Orthorhombic Cs2SI3ClBr2 from first principles

This crystal was derived from Cs2SCl4Br2 (I4/mmm) by replacing 75% of the Cl by I in an ordered pattern.

How was it computed?
r2SCAN: meta-GGA DFT (our DFT code), gave the structure
HSE06: hybrid DFT (Quantum ESPRESSO), at the r2SCAN geometry
PBEsol: plane-wave DFT (our DFT code), relaxed for itself

Computing times, on virtual CPUs of a shared Intel Xeon server
Method | k-points | One run
r2SCAN (our DFT code) | 5×5×5 | 3.8 min on 2 CPUs
PBEsol (our DFT code) | 5×5×5 | 5.3 min on 1 CPU
HLE17 (VASP) | 5×5×5 | not given
HSE06 (Quantum ESPRESSO) | 3×3×3 | not given
HISS+SOC (our DFT code) | 3×3×3 | 7.6 min on 6 CPUs
One run is the wall time to compute the 9-atom cell from scratch, at fixed geometry with those k-points, plus any analysis of its bands, orbitals and charges, which differs between methods.

The HSE06 k-mesh misses a band edge, which was reached by a step of 0.20 eV along the r2SCAN bands. Spin-orbit coupling is left out of the properties listed below, though the crystal holds I. The formation energy's elemental references include the Br2 molecule, the I2 molecule and the S8 molecule.

Where are the atoms?
data_Cs2SI3ClBr2
_symmetry_space_group_name_H-M 'Fmm2'
_symmetry_Int_Tables_number 42
_cell_length_a 10.802
_cell_length_b 11.344
_cell_length_c 11.314
_cell_angle_alpha 90
_cell_angle_beta 90
_cell_angle_gamma 90
loop_
_atom_site_label
_atom_site_fract_x
_atom_site_fract_y
_atom_site_fract_z
S1 0 0 0.9975
I1 0.2455 0 0.4974
Cl1 0 0 0.7842
I2 0 0 0.2351
Br1 0 0.2775 0.4956
Cs1 0.25 0.25 0.2486

What is known of its stability?
At 0 K, r2SCAN finds a vibration that is very soft or unstable. Its r2SCAN energy of mixing from Cs2SCl4Br2 and Cs2SI4Br2 in the I4/mmm structure is +12 meV/atom.

What does the calculation predict?
Property | r2SCAN | HSE06 | PBEsol
Band gap (eV) | 0.99 | 1.63 | 0.64
Formation energy (eV/atom) | −1.004 | n/a | −0.961
Volume per atom (Å³) | 38.51 | n/a | 35.84
Bulk modulus (GPa) | n/a | n/a | 11

In r2SCAN the gap is indirect; the valence edge is mainly I p; the conduction edge is mainly S p and I p.